Relaxed structures: ZrSn2S3Se3

In ZrSn2S3Se3, every Zr atom was replaced by Ti, Ge, Mo or Hf. Each began in the structure of ZrSn2S3Se3, and the atoms and the lattice relaxed within its symmetry.

ZrSn2S3Se3 (Cm), relaxed in r2SCAN+rVV10 (VASP):
{"group": "Cm", "cell": {"a": 19.572, "b": 3.741, "c": 6.115, "beta": 91.17}, "sites": [["S", "2a", 0.1153, 0, 0.7564], ["S", "2a", 0.2764, 0.5, 0.7719], ["S", "2a", 0.4403, 0, 0.7457], ["Se", "2a", 0.0518, 0.5, 0.2391], ["Se", "2a", 0.2223, 0, 0.2683], ["Se", "2a", 0.3948, 0.5, 0.2487], ["Sn", "2a", 0.1659, 0.5, 0.008], ["Sn", "2a", 0.3319, 0, 0.0095], ["Zr", "2a", 0.0012, 0, 0.9525]]}

ZrSn2S3Se3 (Cm), relaxed in optB88-vdW (CP2K):
{"group": "Cm", "cell": {"a": 19.956, "b": 3.802, "c": 6.078, "beta": 91.64}, "sites": [["S", "2a", 0.1144, 0, 0.7509], ["S", "2a", 0.2756, 0.5, 0.7711], ["S", "2a", 0.4423, 0, 0.7356], ["Se", "2a", 0.0499, 0.5, 0.2385], ["Se", "2a", 0.2227, 0, 0.2828], ["Se", "2a", 0.3985, 0.5, 0.2494], ["Sn", "2a", 0.1643, 0.5, 0.0161], ["Sn", "2a", 0.3307, 0, 0.0188], ["Zr", "2a", 0.0016, 0, 0.9369]]}

TiSn2S3Se3 (Cm), relaxed in rev-vdW-DF2 (VASP):
{"group": "Cm", "cell": {"a": 19.486, "b": 3.657, "c": 5.973, "beta": 90.33}, "sites": [["S", "2a", 0.1084, 0, 0.7524], ["S", "2a", 0.2772, 0.5, 0.759], ["S", "2a", 0.4471, 0, 0.7505], ["Se", "2a", 0.0469, 0.5, 0.2385], ["Se", "2a", 0.222, 0, 0.2818], ["Se", "2a", 0.4015, 0.5, 0.2511], ["Sn", "2a", 0.1636, 0.5, 0.0094], ["Sn", "2a", 0.3326, 0, 0.0085], ["Ti", "2a", 0.0008, 0, 0.949]]}

TiSn2S3Se3 (Cm), relaxed in optB88-vdW (CP2K):
{"group": "Cm", "cell": {"a": 19.725, "b": 3.719, "c": 6.001, "beta": 90.73}, "sites": [["S", "2a", 0.1079, 0, 0.7521], ["S", "2a", 0.277, 0.5, 0.7618], ["S", "2a", 0.4488, 0, 0.749], ["Se", "2a", 0.0467, 0.5, 0.2358], ["Se", "2a", 0.222, 0, 0.2832], ["Se", "2a", 0.4021, 0.5, 0.2481], ["Sn", "2a", 0.1625, 0.5, 0.0128], ["Sn", "2a", 0.3321, 0, 0.0134], ["Ti", "2a", 0.0009, 0, 0.9437]]}

GeSn2S3Se3 (Cm), relaxed in rev-vdW-DF2 (VASP):
{"group": "Cm", "cell": {"a": 19.225, "b": 3.698, "c": 5.953, "beta": 90.32}, "sites": [["Ge", "2a", 0.4998, 0.5, 0.9966], ["S", "2a", 0.0499, 0.5, 0.7595], ["S", "2a", 0.2211, 0, 0.7413], ["S", "2a", 0.3956, 0.5, 0.7479], ["Se", "2a", 0.106, 0, 0.2603], ["Se", "2a", 0.2789, 0.5, 0.2627], ["Se", "2a", 0.4488, 0, 0.2524], ["Sn", "2a", 0.1646, 0.5, 0.9918], ["Sn", "2a", 0.3353, 0, 0.9873]]}

GeSn2S3Se3 (Cm), relaxed in optB88-vdW (CP2K):
{"group": "Cm", "cell": {"a": 19.514, "b": 3.756, "c": 5.972, "beta": 90.32}, "sites": [["Ge", "2a", 0.0003, 0, 0.0033], ["S", "2a", 0.1044, 0, 0.2519], ["S", "2a", 0.2788, 0.5, 0.259], ["S", "2a", 0.4501, 0, 0.2417], ["Se", "2a", 0.0511, 0.5, 0.7467], ["Se", "2a", 0.2212, 0, 0.7376], ["Se", "2a", 0.3939, 0.5, 0.7402], ["Sn", "2a", 0.1644, 0.5, 0.0109], ["Sn", "2a", 0.3356, 0, 0.0088]]}

MoSn2S3Se3 (Cm), unstable to distortion according to a learned potential, relaxed in rev-vdW-DF2 (VASP):
{"group": "Cm", "cell": {"a": 20.017, "b": 3.626, "c": 5.861, "beta": 92.74}, "sites": [["Mo", "2a", 0.0029, 0, 0.0746], ["S", "2a", 0.1069, 0, 0.2426], ["S", "2a", 0.2794, 0.5, 0.2365], ["S", "2a", 0.4443, 0, 0.2542], ["Se", "2a", 0.0416, 0.5, 0.7823], ["Se", "2a", 0.2214, 0, 0.6969], ["Se", "2a", 0.4029, 0.5, 0.7534], ["Sn", "2a", 0.1681, 0.5, 0.9741], ["Sn", "2a", 0.3325, 0, 0.9854]]}

MoSn2S3Se3 (Cm), unstable to distortion according to a learned potential, relaxed in optB88-vdW (CP2K):
{"group": "Cm", "cell": {"a": 20.303, "b": 3.683, "c": 5.905, "beta": 92.65}, "sites": [["Mo", "2a", 0.0031, 0, 0.0759], ["S", "2a", 0.1046, 0, 0.2468], ["S", "2a", 0.28, 0.5, 0.2342], ["S", "2a", 0.4455, 0, 0.2549], ["Se", "2a", 0.041, 0.5, 0.7844], ["Se", "2a", 0.2218, 0, 0.6967], ["Se", "2a", 0.4025, 0.5, 0.7531], ["Sn", "2a", 0.1683, 0.5, 0.9694], ["Sn", "2a", 0.3332, 0, 0.9845]]}

HfSn2S3Se3 (Cm), relaxed in rev-vdW-DF2 (VASP):
{"group": "Cm", "cell": {"a": 19.605, "b": 3.738, "c": 6.042, "beta": 91.32}, "sites": [["Hf", "2a", 0.0012, 0, 0.9556], ["S", "2a", 0.1126, 0, 0.7506], ["S", "2a", 0.2763, 0.5, 0.7625], ["S", "2a", 0.4434, 0, 0.7424], ["Se", "2a", 0.0507, 0.5, 0.2455], ["Se", "2a", 0.2225, 0, 0.275], ["Se", "2a", 0.3964, 0.5, 0.2528], ["Sn", "2a", 0.1649, 0.5, 0.0075], ["Sn", "2a", 0.332, 0, 0.0081]]}

HfSn2S3Se3 (Cm), relaxed in optB88-vdW (CP2K):
{"group": "Cm", "cell": {"a": 19.888, "b": 3.781, "c": 6.074, "beta": 91.42}, "sites": [["Hf", "2a", 0.0013, 0, 0.95], ["S", "2a", 0.112, 0, 0.7508], ["S", "2a", 0.2763, 0.5, 0.7648], ["S", "2a", 0.4455, 0, 0.7412], ["Se", "2a", 0.0501, 0.5, 0.2421], ["Se", "2a", 0.2223, 0, 0.2773], ["Se", "2a", 0.3975, 0.5, 0.25], ["Sn", "2a", 0.1638, 0.5, 0.0106], ["Sn", "2a", 0.3312, 0, 0.0131]]}

GeSn2S3Se3 (Cm), held on the lattice of ZrSn2S3Se3, relaxed in r2SCAN+rVV10 (VASP):
{"group": "Cm", "cell": {"a": 19.566, "b": 3.744, "c": 6.114, "beta": 91.18}, "sites": [["Ge", "2a", 0.0002, 0, 0.9975], ["S", "2a", 0.103, 0, 0.764], ["S", "2a", 0.2768, 0.5, 0.7547], ["S", "2a", 0.4489, 0, 0.7709], ["Se", "2a", 0.0525, 0.5, 0.241], ["Se", "2a", 0.2234, 0, 0.2485], ["Se", "2a", 0.3955, 0.5, 0.2438], ["Sn", "2a", 0.1643, 0.5, 0.991], ["Sn", "2a", 0.3355, 0, 0.9885]]}

GeSn2S3Se3 (Cm), held on the lattice of ZrSn2S3Se3, relaxed in rev-vdW-DF2 (VASP):
{"group": "Cm", "cell": {"a": 19.668, "b": 3.757, "c": 6.039, "beta": 91.55}, "sites": [["Ge", "2a", 0.0001, 0, 0.9966], ["S", "2a", 0.1028, 0, 0.7557], ["S", "2a", 0.2766, 0.5, 0.748], ["S", "2a", 0.4484, 0, 0.7639], ["Se", "2a", 0.0529, 0.5, 0.2476], ["Se", "2a", 0.2236, 0, 0.2562], ["Se", "2a", 0.396, 0.5, 0.2522], ["Sn", "2a", 0.1643, 0.5, 0.9902], ["Sn", "2a", 0.3354, 0, 0.9896]]}

GeSn2S3Se3 (Cm), held on the lattice of ZrSn2S3Se3, relaxed in optB88-vdW (CP2K):
{"group": "Cm", "cell": {"a": 19.958, "b": 3.804, "c": 6.075, "beta": 91.64}, "sites": [["Ge", "2a", 0.0001, 0, 0.9969], ["S", "2a", 0.1027, 0, 0.7559], ["S", "2a", 0.2767, 0.5, 0.7474], ["S", "2a", 0.4485, 0, 0.763], ["Se", "2a", 0.0529, 0.5, 0.2485], ["Se", "2a", 0.2237, 0, 0.2558], ["Se", "2a", 0.3959, 0.5, 0.2518], ["Sn", "2a", 0.164, 0.5, 0.9919], ["Sn", "2a", 0.3356, 0, 0.9889]]}
